Computed properties of Sc2MnGeO6 (R3)

Sc2MnGeO6 was modelled from Sc2MnTiO6 (R3) by replacing Ti by Ge.

Method
Structure relaxed by r2SCAN in the program VASP. Also run on that structure: the hybrid HSE06 (VASP). Relaxed separately: PBEsol (GPAW) and the machine-learned potential PET-OMat-S.

Computing times, on virtual CPUs of a shared AMD EPYC server
Method | k-points | One run
r2SCAN (VASP) | 7×7×7 | not given
PBEsol (GPAW) | 7×7×7 | 3.4 min on 8 CPUs
HSE06 (VASP) | 4×4×4 | not given
PET-OMat-S | n/a | under 1 s on 1 CPU
PBEsol+DMFT (w2dynamics) | 8×8×8 | not given
One run is the wall time to compute the 10-atom cell from scratch, at fixed geometry with those k-points, plus any analysis of its bands, orbitals and charges, which differs between methods. DMFT's k-points and times are for primitive cells, which can have fewer atoms, and one run covers its bands and all the iterations of its loop.

The formation energy's elemental references include antiferromagnetic fcc Mn. The spins were started parallel, and another order may lie lower.

Structure
data_Sc2MnGeO6
_symmetry_space_group_name_H-M 'R3'
_symmetry_Int_Tables_number 146
_cell_length_a 5.231
_cell_length_b 5.231
_cell_length_c 14.017
_cell_angle_alpha 90
_cell_angle_beta 90
_cell_angle_gamma 120
loop_
_atom_site_label
_atom_site_fract_x
_atom_site_fract_y
_atom_site_fract_z
O1 0.0341 0.3388 0.1162
O2 0.3315 0.3824 0.274
Sc1 0 0 0.2155
Sc2 0 0 0.7216
Ge1 0 0 0.5148
Mn1 0 0 0.9987

Sc has 6 O at 2.05 to 2.19 Å; Mn has 6 O at 2.06 to 2.36 Å; Ge has 6 O at 1.88 to 1.97 Å.

Properties
Property | Method and value
Band gap (eV) | r2SCAN gives 2.44, HSE06 gives 3.94, PBEsol gives 1.45
Formation energy (eV/atom) | r2SCAN gives −2.872, PBEsol gives −2.563
Spin moment per atom (μB) | r2SCAN gives 0.50, HSE06 gives 0.50, PBEsol gives 0.50
Volume per atom (Å³) | r2SCAN gives 11.07, PBEsol gives 10.97, PET-OMat-S gives 11.41
Bulk modulus (GPa) | PET-OMat-S gives 159
Harmonic-mean electron mass (m_e) | r2SCAN gives 0.570

In r2SCAN the valence edge is mainly Mn d and O p. Dynamical mean-field theory (PBEsol+DMFT in w2dynamics; U = 6.8 eV and J = 0.76 eV on Mn d; a static U of 8 eV on O p) describes the paramagnet at 600 K. Such results depend on U and J, and a gap is typically 0.6 eV off. The paramagnet is an insulator, whose states are 56% Mn d just below the gap and 2% just above. It has a gap of about 4.0 eV and unscreened d moments of up to 4.8 μB.

Stability
At 0 K, PET-OMat-S finds no imaginary vibration in a supercell of 80 atoms.